Relaxed structures: Hf4SnAsN2

In Hf4SnAsN2, one Hf atom in 16 (site 2 of 2) was replaced by Zr or W. All runs used one cell of 32 atoms, in which the atoms and the lattice relaxed.

Hf4SnAsN2 (P-6m2), relaxed in N12 (VASP):
{"group": "P-6m2", "cell": {"a": 3.286, "c": 13.158}, "sites": [["As", "1d", "1/3", "2/3", 0.5], ["Hf", "2g", 0, 0, 0.359], ["Hf", "2h", "1/3", "2/3", 0.1783], ["N", "2i", "2/3", "1/3", 0.267], ["Sn", "1a", 0, 0, 0]]}

Zr substituting for Hf (site 2 of 2) in Hf4SnAsN2 (P-6m2), 1 in 16, relaxed in r2SCAN (VASP):
{"group": "P3m1", "cell": {"a": 6.683, "c": 13.214}, "sites": [["As", "1a", 0, 0, 0.5001], ["As", "3d", 0.5009, 0.0018, 0.5002], ["Hf", "1a", 0, 0, 0.8212], ["Hf", "1b", "1/3", "2/3", 0.3606], ["Hf", "1b", "1/3", "2/3", 0.6408], ["Hf", "3d", 0, 0.5, 0.8212], ["Hf", "3d", 0.0001, 0.5001, 0.1784], ["Hf", "3d", 0.3316, 0.1658, 0.3582], ["Hf", "3d", 0.3331, 0.1665, 0.6416], ["N", "1c", "2/3", "1/3", 0.2682], ["N", "1c", "2/3", "1/3", 0.7318], ["N", "3d", 0.1671, 0.3342, 0.7317], ["N", "3d", 0.1707, 0.3415, 0.2698], ["Sn", "1b", "1/3", "2/3", 0.9997], ["Sn", "3d", 0.3345, 0.1672, 0.9991], ["Zr", "1a", 0, 0, 0.1768]]}

Zr substituting for Hf (site 2 of 2) in Hf4SnAsN2 (P-6m2), 1 in 16, relaxed in PBEsol (VASP):
{"group": "P3m1", "cell": {"a": 6.621, "c": 13.204}, "sites": [["As", "1a", 0, 0, 0.5], ["As", "3d", 0.5007, 0.0014, 0.5002], ["Hf", "1a", 0, 0, 0.8218], ["Hf", "1b", "1/3", "2/3", 0.3594], ["Hf", "1b", "1/3", "2/3", 0.6418], ["Hf", "3d", 0, 0.5, 0.8218], ["Hf", "3d", 0.0004, 0.5002, 0.178], ["Hf", "3d", 0.3323, 0.1661, 0.3574], ["Hf", "3d", 0.3332, 0.1666, 0.6423], ["N", "1c", "2/3", "1/3", 0.2667], ["N", "1c", "2/3", "1/3", 0.7332], ["N", "3d", 0.1669, 0.3338, 0.7331], ["N", "3d", 0.1696, 0.3393, 0.2682], ["Sn", "1b", "1/3", "2/3", 0.9997], ["Sn", "3d", 0.3344, 0.1672, 0.9993], ["Zr", "1a", 0, 0, 0.1765]]}

Zr substituting for Hf (site 2 of 2) in Hf4SnAsN2 (P-6m2), 1 in 16, relaxed in N12 (VASP):
{"group": "P3m1", "cell": {"a": 6.578, "c": 13.172}, "sites": [["As", "1a", 0, 0, 0.5], ["As", "3d", 0.5006, 0.0013, 0.5002], ["Hf", "1a", 0, 0, 0.8213], ["Hf", "1b", "1/3", "2/3", 0.3603], ["Hf", "1b", "1/3", "2/3", 0.6406], ["Hf", "3d", 0.0001, 0.5, 0.8212], ["Hf", "3d", 0.0006, 0.5003, 0.1786], ["Hf", "3d", 0.3325, 0.1662, 0.3588], ["Hf", "3d", 0.3332, 0.1666, 0.6411], ["N", "1c", "2/3", "1/3", 0.267], ["N", "1c", "2/3", "1/3", 0.7329], ["N", "3d", 0.1669, 0.3339, 0.7327], ["N", "3d", 0.1695, 0.3389, 0.2686], ["Sn", "1b", "1/3", "2/3", 0.9997], ["Sn", "3d", 0.3347, 0.1674, 0.9993], ["Zr", "1a", 0, 0, 0.1767]]}

W substituting for Hf (site 2 of 2) in Hf4SnAsN2 (P-6m2), 1 in 16, relaxed in r2SCAN (VASP):
{"group": "P3m1", "cell": {"a": 6.692, "c": 13.051}, "sites": [["As", "1a", 0, 0, 0.4996], ["As", "3d", 0.5016, 0.0032, 0.4987], ["Hf", "1a", 0, 0, 0.8205], ["Hf", "1b", "1/3", "2/3", 0.3601], ["Hf", "1b", "1/3", "2/3", 0.64], ["Hf", "3d", 0.3277, 0.1638, 0.3533], ["Hf", "3d", 0.3326, 0.1663, 0.6418], ["Hf", "3d", 0.501, 0.002, 0.1753], ["Hf", "3d", 0.5012, 0.0023, 0.8247], ["N", "1c", "2/3", "1/3", 0.2657], ["N", "1c", "2/3", "1/3", 0.731], ["N", "3d", 0.1695, 0.339, 0.7334], ["N", "3d", 0.1744, 0.3488, 0.2658], ["Sn", "1b", "1/3", "2/3", 0.0013], ["Sn", "3d", 0.3177, 0.1589, 0.0035], ["W", "1a", 0, 0, 0.1922]]}

W substituting for Hf (site 2 of 2) in Hf4SnAsN2 (P-6m2), 1 in 16, relaxed in PBEsol (VASP):
{"group": "P3m1", "cell": {"a": 6.622, "c": 13.064}, "sites": [["As", "1a", 0, 0, 0.4995], ["As", "3d", 0.5011, 0.0022, 0.4987], ["Hf", "1a", 0, 0, 0.8212], ["Hf", "1b", "1/3", "2/3", 0.358], ["Hf", "1b", "1/3", "2/3", 0.6415], ["Hf", "3d", 0.3295, 0.1648, 0.3532], ["Hf", "3d", 0.3329, 0.1665, 0.6427], ["Hf", "3d", 0.5005, 0.001, 0.1752], ["Hf", "3d", 0.5008, 0.0015, 0.825], ["N", "1c", "2/3", "1/3", 0.2648], ["N", "1c", "2/3", "1/3", 0.733], ["N", "3d", 0.1688, 0.3377, 0.7347], ["N", "3d", 0.1713, 0.3427, 0.2644], ["Sn", "1b", "1/3", "2/3", 0.001], ["Sn", "3d", 0.3194, 0.1597, 0.0034], ["W", "1a", 0, 0, 0.1893]]}

W substituting for Hf (site 2 of 2) in Hf4SnAsN2 (P-6m2), 1 in 16, relaxed in N12 (VASP):
{"group": "P3m1", "cell": {"a": 6.576, "c": 13.037}, "sites": [["As", "1a", 0, 0, 0.4994], ["As", "3d", 0.5011, 0.0021, 0.4987], ["Hf", "1a", 0, 0, 0.8207], ["Hf", "1b", "1/3", "2/3", 0.3591], ["Hf", "1b", "1/3", "2/3", 0.6403], ["Hf", "3d", 0.33, 0.165, 0.3547], ["Hf", "3d", 0.333, 0.1665, 0.6414], ["Hf", "3d", 0.5002, 0.0005, 0.1761], ["Hf", "3d", 0.5007, 0.0015, 0.8244], ["N", "1c", "2/3", "1/3", 0.2653], ["N", "1c", "2/3", "1/3", 0.7327], ["N", "3d", 0.1688, 0.3376, 0.7342], ["N", "3d", 0.1707, 0.3414, 0.265], ["Sn", "1b", "1/3", "2/3", 0.0008], ["Sn", "3d", 0.3204, 0.1602, 0.0034], ["W", "1a", 0, 0, 0.1879]]}
